Relaxed structures: HfSSe

One point defect at a time was put into a sheet of HfSSe: Hf vacancy (next to 4 S and 2 Se); Se vacancy (site 1 of 3). The perfect cell has 27 atoms. Its lattice was held, and the atoms relaxed.

A sheet of HfSSe, relaxed in PBEsol (GPAW):
27
Lattice="-5.483 9.4752 0 -5.483 -9.4752 0 0 0 16.2293" pbc="T T F"
Se -5.483 -5.239 6.493
Se -9.138 1.025 6.518
Se -5.483 1.025 6.518
Se -1.828 1.025 6.518
Se -7.311 4.236 6.493
Se -3.655 4.236 6.493
S -7.311 -2.107 6.731
S -3.655 -2.107 6.731
S -5.483 7.368 6.731
Hf -7.311 -6.31 8.119
Hf -3.655 -6.31 8.119
Hf -5.483 -3.162 8.136
Hf -7.311 -0.004 8.132
Hf -3.655 -0.004 8.132
Hf -5.483 3.166 8.119
Hf -7.311 6.313 8.136
Hf -3.655 6.313 8.136
Hf -5.483 9.471 8.132
S -5.483 -7.346 9.512
S -7.311 -4.236 9.543
S -3.655 -4.236 9.543
S -7.311 2.129 9.512
S -3.655 2.129 9.512
S -5.483 5.239 9.543
Se -9.138 -1.047 9.753
Se -5.483 -1.047 9.753
Se -1.828 -1.047 9.753

A neutral Hf vacancy (next to 4 S and 2 Se) in a sheet of HfSSe, 27-atom cell, relaxed in PBEsol (GPAW):
26
Lattice="-5.483 9.4752 0 -5.483 -9.4752 0 0 0 16.2293" pbc="T T F"
Se -5.483 -6.832 6.341
Se -8.896 0.429 6.311
Se -2.07 0.429 6.311
Se -7.383 4.222 6.499
Se -3.583 4.222 6.499
S -7.723 -1.532 6.576
S -3.243 -1.532 6.576
Se -5.483 1.025 6.728
S -5.483 7.33 6.699
Hf -5.483 -9.28 7.963
Hf -5.483 3.231 8.092
Hf -7.305 -6.142 8.249
Hf -3.661 -6.142 8.249
Hf -9.162 -3.067 8.151
Hf -1.804 -3.067 8.151
Hf -7.211 0.018 8.507
Hf -3.755 0.018 8.507
S -7.163 -4.037 9.251
S -3.803 -4.037 9.251
S -5.483 5.321 9.53
S -5.483 -7.355 9.604
S -7.354 2.276 9.575
S -3.612 2.276 9.575
Se -9.261 -0.976 9.768
Se -1.705 -0.976 9.768
Se -5.483 -1.087 9.942

A neutral Se vacancy (site 1 of 3) in a sheet of HfSSe, 27-atom cell, spin-polarized, relaxed in PBEsol (GPAW):
26
Lattice="-5.483 9.4752 0 -5.483 -9.4752 0 0 0 16.2293" pbc="T T F"
Se -5.483 1.022 6.404
Se -9.163 1.112 6.507
Se -1.804 1.112 6.507
Se -7.41 4.217 6.487
Se -3.556 4.217 6.487
S -7.238 -2.169 6.742
S -3.728 -2.169 6.742
S -5.483 7.371 6.698
Hf -7.311 -0.008 8.018
Hf -3.655 -0.008 8.018
Hf -5.483 3.162 7.991
Hf -7.289 6.328 8.13
Hf -3.677 6.328 8.13
Hf -5.483 9.457 8.133
Hf -8.925 3.038 8.288
Hf -2.042 3.038 8.288
Hf -5.483 -2.93 8.354
S -5.483 -7.28 9.453
S -7.266 -4.268 9.502
S -3.7 -4.268 9.502
S -5.483 5.213 9.51
S -7.188 2.061 9.574
S -3.778 2.061 9.574
Se -9.116 -1.033 9.734
Se -1.85 -1.033 9.734
Se -5.483 -0.91 9.819
